Relaxed structures: La3Rh2Pt7

One point defect at a time was put into La3Rh2Pt7: Pt vacancy (7-fold site); Rh interstitial; Xe interstitial. The perfect cell has 36 atoms. Its lattice was held, and the atoms relaxed.

La3Rh2Pt7 (C2/m), relaxed in r2SCAN:
{"group": "C2/m", "cell": {"a": 9.422, "b": 5.44, "c": 9.452, "beta": 109.41}, "sites": [["La", "2a", 0, 0, 0], ["La", "4i", 0.1388, 0, 0.4164], ["Pt", "2d", 0, 0.5, 0.5], ["Pt", "4i", 0.0831, 0.5, 0.2451], ["Pt", "8j", 0.169, 0.2479, 0.7548], ["Rh", "4i", 0.1678, 0.5, 0.0034]]}

La3Rh2Pt7 (C2/m), relaxed in PBEsol:
{"group": "C2/m", "cell": {"a": 9.349, "b": 5.398, "c": 9.362, "beta": 109.44}, "sites": [["La", "2a", 0, 0, 0], ["La", "4i", 0.1391, 0, 0.4175], ["Pt", "2d", 0, 0.5, 0.5], ["Pt", "4i", 0.0833, 0.5, 0.2456], ["Pt", "8j", 0.1689, 0.2479, 0.7543], ["Rh", "4i", 0.1674, 0.5, 0.0026]]}

A neutral Pt vacancy (7-fold site) in La3Rh2Pt7 (C2/m), 36-atom cell, relaxed in r2SCAN:
35
Lattice="-8.1595 -4.7109 0 8.1595 -4.7109 0 2.7198 1.5703 8.9152" pbc="T T T"
La 0.022 -9.38 0.024
Rh 2.721 -7.799 0.022
La -2.753 -4.76 0.048
La 2.742 -4.715 0.011
Rh 5.42 -3.185 0.015
Pt -1.376 -7.069 2.193
Pt 1.373 -7.068 2.196
Pt 4.081 -7.06 2.156
Pt -5.436 -4.698 2.194
Pt -0.004 -4.683 2.16
Pt 5.437 -4.719 2.163
Pt -1.349 -2.357 2.23
Pt 1.336 -2.366 2.166
Pt 4.08 -2.374 2.162
La -2.71 -4.68 3.743
La 2.7 -4.734 3.73
La 8.145 -4.697 3.7
Pt 5.416 -6.279 4.469
Pt -0.001 -6.243 4.46
Pt 2.707 -1.584 4.464
La 5.461 -3.155 5.175
La -5.489 -3.236 5.263
La 0.058 -3.036 5.303
Pt -1.363 -5.462 6.722
Pt 1.362 -5.467 6.745
Pt 4.047 -5.51 6.715
Pt -2.749 -3.153 6.747
Pt 8.184 -3.201 6.709
Pt 2.738 -3.12 6.728
Pt -1.3 -0.774 6.732
Pt 4.062 -0.809 6.721
Rh 0.199 -0.108 8.789
Rh 2.766 -4.667 8.878
Rh 2.552 -1.493 8.882
Rh 5.407 -0.048 8.875

A neutral Pt vacancy (7-fold site) in La3Rh2Pt7 (C2/m), 36-atom cell, relaxed in PBEsol:
35
Lattice="-8.0968 -4.6747 0 8.0968 -4.6747 0 2.6989 1.5582 8.8284" pbc="T T T"
La 0.022 -9.306 0.029
Rh 2.69 -7.743 0.016
La -2.731 -4.725 0.047
La 2.716 -4.676 0.01
Rh 5.372 -3.147 0.011
Pt 4.05 -7.007 2.134
Pt 5.397 -4.682 2.141
Pt -0.005 -4.647 2.143
Pt 1.325 -2.345 2.149
Pt -1.363 -7.016 2.173
Pt 1.365 -7.013 2.185
Pt -5.396 -4.661 2.176
Pt 4.049 -2.355 2.154
Pt -1.337 -2.341 2.208
La -2.693 -4.65 3.71
La 2.684 -4.693 3.698
La 8.083 -4.663 3.681
Pt 0.001 -6.2 4.416
Pt 5.379 -6.233 4.421
Pt 2.687 -1.571 4.424
La 5.418 -3.129 5.116
La -5.44 -3.202 5.197
La 0.053 -3.027 5.231
Pt 4.019 -5.463 6.64
Pt -1.355 -5.424 6.65
Pt 8.117 -3.174 6.646
Pt 1.353 -5.428 6.677
Pt -2.723 -3.129 6.677
Pt 2.713 -3.097 6.66
Pt -1.294 -0.766 6.663
Pt 4.032 -0.8 6.653
Rh 0.188 -0.104 8.715
Rh 2.75 -4.642 8.8
Rh 2.538 -1.481 8.787
Rh 5.374 -0.043 8.798

A neutral Rh interstitial in La3Rh2Pt7 (C2/m), 36-atom cell, relaxed in r2SCAN:
37
Lattice="-8.1595 -4.7109 0 8.1595 -4.7109 0 2.7198 1.5703 8.9152" pbc="T T T"
Rh 4.189 -5.682 0.031
La -2.732 -4.667 0
Rh -0.219 -3.246 0.047
Rh -1.493 -1.017 0.006
Rh 5.443 -3.27 0.062
Rh -5.224 -3.233 0.056
Pt 1.377 -7.082 2.142
Pt -1.382 -7.125 2.206
Pt -5.405 -4.751 2.24
Pt -0.043 -4.749 2.244
Pt 1.332 -2.369 2.157
Pt 4.105 -2.413 2.218
Pt 5.442 -4.726 2.3
Pt -4.09 -2.437 2.337
Pt -1.376 -2.448 2.326
La 2.72 -4.755 3.679
La 0.007 -0.035 3.66
La -2.725 -4.812 3.779
Pt 0.01 -6.374 4.409
Pt 2.725 -1.646 4.426
Pt -2.726 -1.611 4.505
La 0.004 -3.186 5.145
La -5.435 -3.178 5.207
La 5.45 -3.226 5.258
Pt -1.338 -5.546 6.648
Pt 1.36 -5.545 6.64
Pt 1.364 -0.816 6.614
Pt -2.659 -3.193 6.691
Pt 2.665 -3.19 6.662
Pt 8.171 -3.178 6.664
Pt -1.332 -0.831 6.668
Pt 4.093 -0.788 6.711
Pt 4.073 -5.494 6.756
Rh -2.451 -4.733 8.858
Rh 2.44 -4.698 8.857
La -4.91 -2.934 8.887
La 4.885 -2.923 8.897

A neutral Rh interstitial in La3Rh2Pt7 (C2/m), 36-atom cell, relaxed in PBEsol:
37
Lattice="-8.0968 -4.6747 0 8.0968 -4.6747 0 2.6989 1.5582 8.8284" pbc="T T T"
Rh 4.161 -5.645 0.028
La -2.71 -4.643 0
Rh -5.19 -3.21 0.046
Rh -0.211 -3.22 0.037
Rh 5.402 -3.234 0.048
Rh -1.484 -1.012 0.006
Pt 1.369 -7.023 2.115
Pt 1.321 -2.347 2.131
Pt -1.371 -7.072 2.189
Pt -5.362 -4.711 2.22
Pt -0.043 -4.71 2.224
Pt 4.072 -2.398 2.198
Pt 5.4 -4.692 2.273
Pt -4.056 -2.417 2.309
Pt -1.365 -2.426 2.302
La 0.007 -0.036 3.636
La -2.703 -4.774 3.75
La 2.696 -4.719 3.658
Pt 0.014 -6.325 4.369
Pt 2.703 -1.63 4.384
Pt -2.709 -1.596 4.46
La -5.39 -3.155 5.145
La 0.004 -3.166 5.086
La 5.405 -3.196 5.194
Pt 1.349 -0.814 6.548
Pt -1.332 -5.507 6.586
Pt 1.353 -5.506 6.581
Pt -2.639 -3.171 6.622
Pt 2.644 -3.167 6.597
Pt 8.107 -3.159 6.599
Pt -1.319 -0.828 6.599
Pt 4.047 -5.45 6.699
Pt 4.057 -0.782 6.655
Rh -2.454 -4.693 8.783
Rh 2.443 -4.66 8.783
La -4.868 -2.904 8.801
La 4.846 -2.892 8.812

A neutral Xe interstitial in La3Rh2Pt7 (C2/m), 36-atom cell, relaxed in r2SCAN:
37
Lattice="-8.1595 -4.7109 0 8.1595 -4.7109 0 2.7198 1.5703 8.9152" pbc="T T T"
Rh -0.095 -6.215 0.017
Rh -2.71 -1.686 0.017
Rh -2.668 -7.721 0.146
Rh -5.118 -6.095 0.138
La 2.75 -4.708 0.104
La 8.177 -4.686 0.104
Rh -0.269 -3.296 0.119
Rh -5.301 -3.161 0.146
La -2.797 -4.756 1.577
Pt 1.323 -2.377 2.019
Pt 1.377 -7.036 2.174
Pt 5.474 -4.712 2.174
Pt -1.291 -7.19 2.335
Pt 4.007 -6.945 2.335
Pt 0.094 -4.742 2.305
Pt -1.34 -2.259 2.305
Pt -5.663 -4.686 2.35
Pt 3.99 -2.562 2.35
La 2.723 -4.738 3.86
La 8.138 -4.695 3.86
Pt 2.424 -1.741 4.437
Pt 0.091 -6.385 4.548
Pt 5.395 -6.151 4.548
Xe -2.962 -4.851 4.454
La -0.248 -3.284 4.736
La -5.399 -3.137 5.252
La 5.464 -3.107 5.252
Pt 1.467 -5.52 6.699
Pt 6.832 -5.391 6.699
Pt 2.881 -3.113 6.698
Pt 1.464 -0.66 6.698
Pt -1.313 -5.537 6.875
Pt 4.126 -5.457 6.904
Pt -2.731 -3.079 6.875
Pt 8.217 -3.12 6.904
Pt 4.126 -0.759 7.255
La 0.164 -3.046 7.719

A neutral Xe interstitial in La3Rh2Pt7 (C2/m), 36-atom cell, relaxed in PBEsol:
37
Lattice="-8.0968 -4.6747 0 8.0968 -4.6747 0 2.6989 1.5582 8.8284" pbc="T T T"
Rh -0.122 -6.173 0.034
Rh -2.709 -1.694 0.034
Rh -2.65 -7.64 0.131
Rh -5.098 -6.06 0.125
La 2.717 -4.663 0.099
Rh -0.257 -3.265 0.119
Rh -5.243 -3.15 0.131
La 0.019 0.01 0.099
La -2.748 -4.703 1.557
Pt 1.325 -2.351 2.018
Pt 1.358 -6.998 2.148
Pt 5.414 -4.674 2.148
Pt -1.294 -7.132 2.323
Pt 3.972 -6.904 2.323
Pt -5.58 -4.65 2.335
Pt 0.101 -4.701 2.293
Pt 3.978 -2.507 2.335
Pt -1.322 -2.237 2.293
La 2.704 -4.698 3.824
La 8.079 -4.659 3.824
Xe -2.89 -4.785 4.404
Pt 2.461 -1.696 4.414
Pt 0.089 -6.337 4.502
Pt 5.352 -6.104 4.502
La -0.199 -3.232 4.718
La -5.353 -3.132 5.187
La 5.407 -3.07 5.187
Pt 1.451 -5.484 6.631
Pt 6.772 -5.351 6.631
Pt 2.825 -3.103 6.643
Pt 1.424 -0.677 6.643
Pt -1.314 -5.501 6.779
Pt 4.09 -5.411 6.843
Pt -2.722 -3.062 6.779
Pt 8.154 -3.102 6.843
Pt 4.078 -0.762 7.139
La 0.118 -3.048 7.654
